Relaxed structures: Cu2ZnSiTe4

In Cu2ZnSiTe4, one Si atom in 4 was replaced by As or Nb. All runs used one cell of 32 atoms, in which the atoms and the lattice relaxed.

Cu2ZnSiTe4 (I-42m), relaxed in SG4 (VASP):
{"group": "I-42m", "cell": {"a": 5.942, "c": 11.736}, "sites": [["Cu", "4d", 0, 0.5, 0.25], ["Si", "2b", 0, 0, 0.5], ["Te", "8i", 0.2425, 0.2425, 0.6307], ["Zn", "2a", 0, 0, 0]]}

As substituting for Si in Cu2ZnSiTe4 (I-42m), 1 in 4, relaxed in r2SCAN (our DFT code):
{"group": "I-4m2", "cell": {"a": 8.487, "c": 23.907}, "sites": [["As", "2a", 0, 0, 0], ["Cu", "16j", 0.2468, 0.2481, 0.3741], ["Si", "2b", 0, 0, 0.5], ["Si", "2c", 0, 0.5, 0.25], ["Si", "2d", 0, 0.5, 0.75], ["Te", "8i", 0, 0.2416, 0.5645], ["Te", "8i", 0, 0.2546, 0.3127], ["Te", "8i", 0, 0.2565, 0.0688], ["Te", "8i", 0, 0.2607, 0.8157], ["Zn", "4e", 0, 0, 0.2469], ["Zn", "4f", 0, 0.5, 0.0005]]}

As substituting for Si in Cu2ZnSiTe4 (I-42m), 1 in 4, relaxed in PBEsol (our DFT code):
{"group": "I-4m2", "cell": {"a": 8.431, "c": 23.643}, "sites": [["As", "2a", 0, 0, 0], ["Cu", "16j", 0.2471, 0.248, 0.3741], ["Si", "2b", 0, 0, 0.5], ["Si", "2c", 0, 0.5, 0.25], ["Si", "2d", 0, 0.5, 0.75], ["Te", "8i", 0, 0.2428, 0.5653], ["Te", "8i", 0, 0.2535, 0.3134], ["Te", "8i", 0, 0.2575, 0.0691], ["Te", "8i", 0, 0.2593, 0.8163], ["Zn", "4e", 0, 0, 0.2471], ["Zn", "4f", 0, 0.5, 0.0001]]}

As substituting for Si in Cu2ZnSiTe4 (I-42m), 1 in 4, relaxed in SG4 (VASP):
{"group": "I-4m2", "cell": {"a": 8.426, "c": 23.61}, "sites": [["As", "2a", 0, 0, 0], ["Cu", "16j", 0.2471, 0.248, 0.3741], ["Si", "2b", 0, 0, 0.5], ["Si", "2c", 0, 0.5, 0.25], ["Si", "2d", 0, 0.5, 0.75], ["Te", "8i", 0, 0.2422, 0.5653], ["Te", "8i", 0, 0.2538, 0.3133], ["Te", "8i", 0, 0.2574, 0.0691], ["Te", "8i", 0, 0.2598, 0.8163], ["Zn", "4e", 0, 0, 0.2469], ["Zn", "4f", 0, 0.5, 0.5001]]}

As substituting for Si in Cu2ZnSiTe4 (I-42m), 1 in 4, relaxed in r2SCAN+D3(BJ)-ATM (our DFT code):
{"group": "I-4m2", "cell": {"a": 8.447, "c": 23.782}, "sites": [["As", "2a", 0, 0, 0], ["Cu", "16j", 0.247, 0.2481, 0.3741], ["Si", "2b", 0, 0, 0.5], ["Si", "2c", 0, 0.5, 0.25], ["Si", "2d", 0, 0.5, 0.75], ["Te", "8i", 0, 0.2419, 0.5646], ["Te", "8i", 0, 0.2543, 0.3128], ["Te", "8i", 0, 0.2567, 0.0687], ["Te", "8i", 0, 0.2603, 0.8157], ["Zn", "4e", 0, 0, 0.247], ["Zn", "4f", 0, 0.5, 0.0003]]}

Nb substituting for Si in Cu2ZnSiTe4 (I-42m), 1 in 4, spin-polarized, relaxed in r2SCAN (our DFT code):
{"group": "I-4m2", "cell": {"a": 8.509, "c": 23.822}, "sites": [["Cu", "16j", 0.2462, 0.2462, 0.6263], ["Nb", "2a", 0, 0, 0], ["Si", "2b", 0, 0, 0.5], ["Si", "2c", 0, 0.5, 0.25], ["Si", "2d", 0, 0.5, 0.75], ["Te", "8i", 0, 0.2418, 0.5644], ["Te", "8i", 0, 0.252, 0.0671], ["Te", "8i", 0, 0.2553, 0.3128], ["Te", "8i", 0, 0.2603, 0.8156], ["Zn", "4e", 0, 0, 0.2473], ["Zn", "4f", 0, 0.5, 0.0013]]}

Nb substituting for Si in Cu2ZnSiTe4 (I-42m), 1 in 4, spin-polarized, relaxed in PBEsol (our DFT code):
{"group": "I-4m2", "cell": {"a": 8.445, "c": 23.568}, "sites": [["Cu", "16j", 0.2459, 0.2466, 0.6263], ["Nb", "2a", 0, 0, 0], ["Si", "2b", 0, 0, 0.5], ["Si", "2c", 0, 0.5, 0.25], ["Si", "2d", 0, 0.5, 0.75], ["Te", "8i", 0, 0.2435, 0.5649], ["Te", "8i", 0, 0.2501, 0.0678], ["Te", "8i", 0, 0.2537, 0.3136], ["Te", "8i", 0, 0.2588, 0.8162], ["Zn", "4e", 0, 0, 0.2474], ["Zn", "4f", 0, 0.5, 0.0015]]}

Nb substituting for Si in Cu2ZnSiTe4 (I-42m), 1 in 4, spin-polarized, relaxed in r2SCAN+D3(BJ)-ATM (our DFT code):
{"group": "I-4m2", "cell": {"a": 8.468, "c": 23.704}, "sites": [["Cu", "16j", 0.2462, 0.2463, 0.6263], ["Nb", "2a", 0, 0, 0], ["Si", "2b", 0, 0, 0.5], ["Si", "2c", 0, 0.5, 0.25], ["Si", "2d", 0, 0.5, 0.75], ["Te", "8i", 0, 0.2422, 0.5645], ["Te", "8i", 0, 0.2524, 0.0672], ["Te", "8i", 0, 0.2549, 0.3128], ["Te", "8i", 0, 0.26, 0.8157], ["Zn", "4e", 0, 0, 0.2472], ["Zn", "4f", 0, 0.5, 0.0011]]}

Nb substituting for Si in Cu2ZnSiTe4 (I-42m), 1 in 4, spin-polarized, relaxed in HSE06 (our DFT code):
{"group": "I-4m2", "cell": {"a": 8.537, "c": 23.982}, "sites": [["Cu", "16j", 0.2462, 0.2463, 0.6264], ["Nb", "2a", 0, 0, 0], ["Si", "2b", 0, 0, 0.5], ["Si", "2c", 0, 0.5, 0.25], ["Si", "2d", 0, 0.5, 0.75], ["Te", "8i", 0, 0.2391, 0.5637], ["Te", "8i", 0, 0.2507, 0.066], ["Te", "8i", 0, 0.258, 0.3121], ["Te", "8i", 0, 0.2626, 0.8147], ["Zn", "4e", 0, 0, 0.2475], ["Zn", "4f", 0, 0.5, 0.0007]]}

Nb substituting for Si in Cu2ZnSiTe4 (I-42m), 1 in 4, spin-polarized, relaxed in HISS (our DFT code):
{"group": "I-4m2", "cell": {"a": 8.496, "c": 23.948}, "sites": [["Cu", "16j", 0.2459, 0.2462, 0.6266], ["Nb", "2a", 0, 0, 0], ["Si", "2b", 0, 0, 0.5], ["Si", "2c", 0, 0.5, 0.25], ["Si", "2d", 0, 0.5, 0.75], ["Te", "8i", 0, 0.2389, 0.5634], ["Te", "8i", 0, 0.2519, 0.0658], ["Te", "8i", 0, 0.2579, 0.3116], ["Te", "8i", 0, 0.2626, 0.8143], ["Zn", "4e", 0, 0, 0.2474], ["Zn", "4f", 0, 0.5, 0.0004]]}
